CdHgGeSiP4 (I-4)

This crystal was built from Cd2GeSiP4 (I-4) by replacing 50% of the Cd by Hg in an ordered pattern.

We optimised the atoms and lattice with plane-wave HSE06 in VASP, keeping the symmetry. We then ran G0W0@HSE06 (VASP) on the result. For comparison we relaxed it with r2SCAN (VASP).

Computing times, on virtual CPUs of a shared AMD EPYC server
Method | k-points | One run
HSE06 (VASP) | 2×2×2 | 7.2 min on 1 CPU
r2SCAN (VASP) | 6×6×6 | 5.4 min on 2 CPUs
r2SCAN+rVV10 (VASP) | 6×6×6 | 3.9 min on 6 CPUs
G0W0@HSE06 (VASP) | 3×3×3 | 60 min on 16 CPUs
One run is the wall time to compute the 8-atom cell from scratch, at fixed geometry with those k-points, plus any analysis of its bands, orbitals and charges, which differs between methods. Semilocal runs correct the energies, forces and stresses of HSE06 (VASP) for a coarse k-mesh, and a single run's time leaves them out.

The G0W0@HSE06 gap is rough, as its basis and k-mesh aren't fully converged. Spin-orbit coupling is left out of the properties listed below, though the crystal holds Hg. The formation energy's elemental references include orthorhombic P. The HSE06 k-mesh is coarse, which can put its gap about 0.1 eV off.

The crystal is tetragonal (I-4). Its primitive cell in JSON:
{"lattice_angstrom": [[-2.8532, 2.8532, 5.3451], [2.8532, -2.8532, 5.3451], [2.8532, 2.8532, -5.3451]], "species": ["Si", "P", "P", "P", "P", "Ge", "Hg", "Cd"], "fractional": [[0.75, 0.25, 0.5], [0.4176, 0.8842, 0.046], [0.1158, 0.1618, 0.5334], [0.8382, 0.3716, 0.954], [0.6284, 0.5824, 0.4666], [0.5, 0.5, 0.0], [0.0, 0.0, 0.0], [0.25, 0.75, 0.5]]}

Band gap (eV): HSE06 gives 1.79, G0W0@HSE06 gives 1.96, r2SCAN gives 1.24
Formation energy (eV/atom): HSE06 gives −0.142, r2SCAN gives −0.139
Volume per atom (Å³): HSE06 gives 21.76, r2SCAN gives 21.79
Bulk modulus (GPa): HSE06 gives 79, r2SCAN gives 79

In HSE06 the gap is nearly direct; the valence edge is mainly P p; the conduction edge is mainly P s, Hg s and Ge s. The hybrid DD-RSH-CAM in the program VASP has no result, as it needs a permittivity, and no sound one was reached.

At 0 K, PBEsol in the program VASP finds no imaginary vibration at the zone centre.